Relaxed structures: Ge

In pure Ge, a fraction x of the Ge atoms was replaced by Si. Every composition used one cell of 12 atoms, and the atoms and the lattice relaxed.

SiGe (P21), relaxed in r2SCAN:
{"group": "P2_1", "cell": {"a": 5.806, "b": 6.932, "c": 5.821, "beta": 90.08}, "sites": [["Ge", "2a", 0.0797, 0.5038, 0.9222], ["Ge", "2a", 0.3777, 0.2582, 0.8342], ["Ge", "2a", 0.4221, 0.2524, 0.4116], ["Si", "2a", 0.1213, 0.4879, 0.3381], ["Si", "2a", 0.1613, 0.7374, 0.6222], ["Si", "2a", 0.3334, 0.0104, 0.1261]]}

Si3Ge (C2), relaxed in r2SCAN:
{"group": "C2", "cell": {"a": 8.139, "b": 8.111, "c": 6.878, "beta": 90.3}, "sites": [["Ge", "2b", 0, 0.0791, 0.5], ["Ge", "4c", 0.0802, 0.501, 0.7501], ["Si", "2a", 0, 0.9207, 0], ["Si", "4c", 0.1069, 0.2694, 0.2612], ["Si", "4c", 0.1072, 0.7325, 0.2338], ["Si", "4c", 0.2269, 0.1058, 0.0107], ["Si", "4c", 0.2302, 0.8915, 0.4877]]}

Si3Ge (C2), relaxed in PBEsol:
{"group": "C2", "cell": {"a": 8.098, "b": 8.064, "c": 6.758, "beta": 90.3}, "sites": [["Ge", "2b", 0, 0.0834, 0.5], ["Ge", "4c", 0.0848, 0.5012, 0.7498], ["Si", "2a", 0, 0.9168, 0], ["Si", "4c", 0.1045, 0.2695, 0.2495], ["Si", "4c", 0.1049, 0.7327, 0.2443], ["Si", "4c", 0.2266, 0.1032, 0.9991], ["Si", "4c", 0.23, 0.8932, 0.4991]]}
